Relaxed structures: ScAlN2

Biaxial strain was applied to ScAlN2 in the (11-20) plane. Positive strain is tensile. Indices refer to the conventional cell of the ordered crystal (R3m). On the cubic axes of the simpler crystal in which Al and Sc aren't told apart, (11-20) is of the type {110}. The atoms and the rest of the lattice relaxed, so that the only stress is the imposed one.

ScAlN2 (R3m), -1% biaxial strain in the (11-20) plane, relaxed in r2SCAN (VASP):
{"group": "Cm", "cell": {"a": 5.588, "b": 3.283, "c": 5.678, "beta": 109.15}, "sites": [["Al", "2a", 0.4998, 0, 0.4968], ["N", "2a", 0.3704, 0.5, 0.6048], ["N", "2a", 0.382, 0, 0.1472], ["Sc", "2a", 0.4979, 0.5, 0.0012]]}

ScAlN2 (R3m), -1% biaxial strain in the (11-20) plane, relaxed in PBEsol (Quantum ESPRESSO):
{"group": "Cm", "cell": {"a": 5.571, "b": 3.275, "c": 5.654, "beta": 109.18}, "sites": [["Al", "2a", 0.4999, 0, 0.4975], ["N", "2a", 0.3711, 0.5, 0.6066], ["N", "2a", 0.3811, 0, 0.1447], ["Sc", "2a", 0.4978, 0.5, 0.0012]]}

ScAlN2 (R3m), -2% biaxial strain in the (11-20) plane, relaxed in r2SCAN (VASP):
{"group": "Cm", "cell": {"a": 5.531, "b": 3.312, "c": 5.621, "beta": 109.15}, "sites": [["Al", "2a", 0.0009, 0.5, 0.4974], ["N", "2a", 0.3728, 0.5, 0.6043], ["N", "2a", 0.3812, 0, 0.1463], ["Sc", "2a", 0.4951, 0.5, 0.0019]]}

ScAlN2 (R3m), -2% biaxial strain in the (11-20) plane, relaxed in PBEsol (Quantum ESPRESSO):
{"group": "Cm", "cell": {"a": 5.515, "b": 3.305, "c": 5.597, "beta": 109.18}, "sites": [["Al", "2a", 0.001, 0.5, 0.4982], ["N", "2a", 0.3737, 0.5, 0.6061], ["N", "2a", 0.3803, 0, 0.1438], ["Sc", "2a", 0.495, 0.5, 0.002]]}

ScAlN2 (R3m), -3% biaxial strain in the (11-20) plane, relaxed in r2SCAN (VASP):
{"group": "Cm", "cell": {"a": 5.475, "b": 3.343, "c": 5.564, "beta": 109.15}, "sites": [["Al", "2a", 0.0022, 0.5, 0.4981], ["N", "2a", 0.3756, 0.5, 0.6038], ["N", "2a", 0.3802, 0, 0.1454], ["Sc", "2a", 0.4919, 0.5, 0.0028]]}

ScAlN2 (R3m), -3% biaxial strain in the (11-20) plane, relaxed in PBEsol (Quantum ESPRESSO):
{"group": "Cm", "cell": {"a": 5.459, "b": 3.338, "c": 5.539, "beta": 109.18}, "sites": [["Al", "2a", 0.0023, 0.5, 0.4989], ["N", "2a", 0.3768, 0.5, 0.6054], ["N", "2a", 0.3793, 0, 0.1428], ["Sc", "2a", 0.4917, 0.5, 0.0029]]}

ScAlN2 (R3m), -3% biaxial strain in the (11-20) plane, other dimensions held, relaxed in r2SCAN (VASP):
{"group": "Cm", "cell": {"a": 5.475, "b": 3.259, "c": 5.564, "beta": 109.15}, "sites": [["Al", "2a", 0.001, 0.5, 0.4981], ["N", "2a", 0.3726, 0.5, 0.6039], ["N", "2a", 0.3812, 0, 0.1471], ["Sc", "2a", 0.4952, 0.5, 0.0009]]}

ScAlN2 (R3m), -3% biaxial strain in the (11-20) plane, other dimensions held, relaxed in PBEsol (Quantum ESPRESSO):
{"group": "Cm", "cell": {"a": 5.459, "b": 3.249, "c": 5.539, "beta": 109.18}, "sites": [["Al", "2a", 0.0011, 0.5, 0.4988], ["N", "2a", 0.3734, 0.5, 0.6056], ["N", "2a", 0.3803, 0, 0.1447], ["Sc", "2a", 0.4951, 0.5, 0.0009]]}
